Relaxed structures: CuNi2O4

Biaxial strain was applied to CuNi2O4 in the (001) plane. Positive strain is tensile. Indices refer to the conventional cell of the ordered crystal (Fd-3m). The atoms and the rest of the lattice relaxed, so that the only stress is the imposed one.

CuNi2O4 (Fd-3m), -0.8% biaxial strain in the (001) plane, spin-polarized, relaxed in PBEsol (Quantum ESPRESSO) (doubtful):
{"group": "I4_1/amd", "origin": 2, "cell": {"a": 5.669, "c": 8.188}, "sites": [["Cu", "4a", 0, 0.25, 0.875], ["Ni", "8d", 0, 0, 0.5], ["O", "16h", 0, 0.0248, 0.2649]]}

CuNi2O4 (Fd-3m), +0.8% biaxial strain in the (001) plane, spin-polarized, relaxed in PBEsol (Quantum ESPRESSO) (doubtful):
{"group": "I4_1/amd", "origin": 2, "cell": {"a": 5.76, "c": 7.983}, "sites": [["Cu", "4a", 0, 0.25, 0.875], ["Ni", "8d", 0, 0, 0.5], ["O", "16h", 0, 0.0284, 0.2617]]}

CuNi2O4 (Fd-3m), +1.6% biaxial strain in the (001) plane, spin-polarized, relaxed in PBEsol (Quantum ESPRESSO) (doubtful):
{"group": "I4_1/amd", "origin": 2, "cell": {"a": 5.806, "c": 7.883}, "sites": [["Cu", "4a", 0, 0.25, 0.875], ["Ni", "8d", 0, 0, 0.5], ["O", "16h", 0, 0.0303, 0.2598]]}

CuNi2O4 (Fd-3m), +1.6% biaxial strain in the (001) plane, other dimensions held, spin-polarized, relaxed in PBEsol (Quantum ESPRESSO) (doubtful):
{"group": "I4_1/amd", "origin": 2, "cell": {"a": 5.806, "c": 8.082}, "sites": [["Cu", "4a", 0, 0.25, 0.875], ["Ni", "8d", 0, 0, 0.5], ["O", "16h", 0, 0.0291, 0.2627]]}
